Crystal record: InAl2As3 (Cm)

This crystal was modelled from InAl2P3 (Cm; itself made from AlP by substitution) by replacing P by As.

Structure relaxed by PBEsol in the program VASP. Also run on that structure: the hybrid HSE06@PBE (GPAW) and r2SCAN (VASP). Relaxed separately: the machine-learned potential MACE-MPA-0.

Computing times, on virtual CPUs of a shared server
Method | k-points | One run
PBEsol (VASP) | 6×6×3 | not given
r2SCAN (VASP) | 6×6×3 | not given
HSE06@PBE (GPAW) | 4×4×2 | 7 min on 4 CPUs
MACE-MPA-0 | n/a | under 1 s on 1 CPU
One run is the wall time to compute the 12-atom cell from scratch, at fixed geometry with those k-points, plus any analysis of its bands, orbitals and charges, which differs between methods.

The crystal is monoclinic (Cm). Its primitive cell in extended XYZ format, in Å:
12
Lattice="0 -4.1003 0 -7.6193 2.0501 0.0089 2.6528 0 -9.422" pbc="T T T"
Al -0.508 -2.05 -1.035
Al -5.784 -2.05 -3.672
Al -3.921 -2.05 -7.297
Al 0.285 -2.05 -6.821
As 0.002 -2.05 -9.255
As -3.784 0 -8.67
As -4.559 0 -3.066
As -0.282 0 -2.403
As 1.507 0 -6.126
As -1.968 -2.05 -5.804
In -4.118 0 -0.478
In -2.195 0 -4.211

Al has 4 As at 2.45 to 2.49 Å; In has 4 As at 2.60 to 2.63 Å.

At 0 K, MACE-MPA-0 finds no imaginary vibration in a supercell of 24 atoms.

Property | Method and value
Band gap (eV) | PBEsol gives 1.04, HSE06@PBE gives 1.83, r2SCAN gives 1.66
Formation energy (eV/atom) | PBEsol gives −0.341, MACE-MPA-0 gives −0.392
Volume per atom (Å³) | PBEsol gives 24.52, MACE-MPA-0 gives 25.31
Bulk modulus (GPa) | MACE-MPA-0 gives 68
Harmonic-mean electron mass (m_e) | PBEsol gives 0.077
Harmonic-mean hole mass (m_e) | PBEsol gives 0.20

In PBEsol the gap is direct; the valence edge is mainly As p; the conduction edge is mainly As s and Al s. The tight-binding model GFN1-xTB has no result, as it failed a test of convergence.